Orthorhombic TbMnSi2 from first principles

The starting structure is that of YOsB2 (Pnma), with Y replaced by Tb, Os replaced by Mn, and B replaced by Si.

VASP relaxed the atoms and the lattice in PBE, with PBE PAW potentials (Si, Mn_pv, Tb_3), a 520 eV cutoff, Gaussian smearing of 0.1 eV and 4×4×4 k-points along the computed cell's own vectors. The spins are collinear and spin–orbit coupling is left out, so no moment has an orbital part. An atom's moment is the part within a sphere round it, so the atoms' moments needn't add up to the cell's. In a test, such moments on V to Ni lay typically 0.2 to 0.4 μB from measured ordered moments. In a test, a search of spin orders like the one below ended with antiparallel spins for three in four known antiferromagnets, and with parallel ones for seven in eight ferromagnets.

Computing times, on virtual CPUs of a shared Intel Xeon server
Method | k-points | Work | Runs | Total CPU time
PBE (VASP) | 4×4×4 | 1 cell of 16 atoms, relaxed | 9 | 3.5 h
A total includes any relaxation, mostly from another method's geometry, and further runs for band edges, spin states, other properties or references, whose cells and meshes can differ.

The 4f electrons of Tb are frozen in the core, as in Tb³⁺, so no computed moment includes theirs. By Hund's rules the free ion has 9 μB, from spin and orbit together, and a crystal's field can lower that. The PBE formation energy is against the pure elements, each relaxed by the same method, and has no fitted corrections. In a test on known compounds, such values lay typically 0.05 eV per atom from measured enthalpies, and over 0.18 in one case of ten. It doesn't show whether the crystal is stable against other compounds.

The crystal is orthorhombic (Pnma). Its 16-atom cell in POSCAR format:
TbMnSi2
1.0
6.6688 0 0
0 6.0912 0
0 0 6.5975
Si Mn Tb
8 4 4
Direct
0.3335 0.0599 0.5564
0.8335 0.4401 0.9436
0.6665 0.5599 0.4436
0.1665 0.9401 0.0564
0.6665 0.9401 0.4436
0.1665 0.5599 0.0564
0.3335 0.4401 0.5564
0.8335 0.0599 0.9436
0.1545 0.25 0.8363
0.6545 0.25 0.6637
0.8455 0.75 0.1637
0.3455 0.75 0.3363
0.9898 0.25 0.3404
0.4898 0.25 0.1596
0.0102 0.75 0.6596
0.5102 0.75 0.8404

Spin moments in μB, without the 4f electrons of Tb, in the same order of atoms:
PBE: −0.01 −0.01 0.01 0.01 0.01 0.01 −0.01 −0.01 1.79 1.79 −1.79 −1.79 −0.06 −0.06 0.06 0.06

Property | Method and value
Net spin moment of the 16-atom cell, without the 4f electrons of Tb | PBE gives 0.00 μB
Formation energy | PBE gives −0.526 eV/atom
Volume | PBE gives 16.75 Å³ per atom

In PBE the state given has antiparallel spins that cancel, and no gap or one of under 0.1 eV. Its spins started with sizes of 4 μB on Mn. The crystal was first relaxed from a start with parallel spins, and two other patterns of signs were then tried at that geometry. The lower lay 49 meV per atom of Mn below the first state, so it was relaxed in its turn and is the one given. The first had parallel spins, with a net moment of 1.75 μB for this cell. An order that wasn't tried may lie lower. The relaxation kept the symmetry of the atoms and their starting spins. Any distortions of under 0.02 Å were then averaged out.